Computed properties of CuInNF (R3m)

The starting structure is that of CdO (Fm-3m), with Cd replaced by equal parts of Cu and In and O replaced by equal parts of N and F in one ordered arrangement.

How was it computed?
PBE+D3(BJ): plane-wave DFT (VASP), gave the structure

Computing times, on virtual CPUs of a shared server
Method | k-points | One run
PBE+D3(BJ) (VASP) | 12×12×12 | 2.2 min on 1 CPU
TPSS (VASP) | 12×12×12 | 6.9 min on 4 CPUs
One run is the wall time to compute the 4-atom cell from scratch, at fixed geometry with those k-points, plus any analysis of its bands, orbitals and charges, which differs between methods.

A machine-learned potential finds that this structure, once disturbed, distorts and gains at least 272 meV per atom. The density of states is a broadened average over interpolated bands, and can be 20% or more from the value at the Fermi level itself. The Fermi velocity is from interpolated bands, which at times puts it 10 to 20% too low.

Where are the atoms?
data_CuInNF
_symmetry_space_group_name_H-M 'R3m'
_symmetry_Int_Tables_number 160
_cell_length_a 3.37
_cell_length_b 3.37
_cell_length_c 15.837
_cell_angle_alpha 90
_cell_angle_beta 90
_cell_angle_gamma 120
loop_
_atom_site_label
_atom_site_fract_x
_atom_site_fract_y
_atom_site_fract_z
N1 0 0 0.2501
F1 0 0 0.7435
Cu1 0 0 0.5209
In1 0 0 0.9855

What does the calculation predict?
Property | PBE+D3(BJ)
Formation energy (eV/atom) | −0.299
Volume per atom (Å³) | 12.98
Density of states at E_F (states/eV per atom) | 0.23
Mean Fermi velocity (10⁵ m/s) | 1.9

It has no band gap in PBE+D3(BJ), and the states at the Fermi level are mainly Cu d and N p.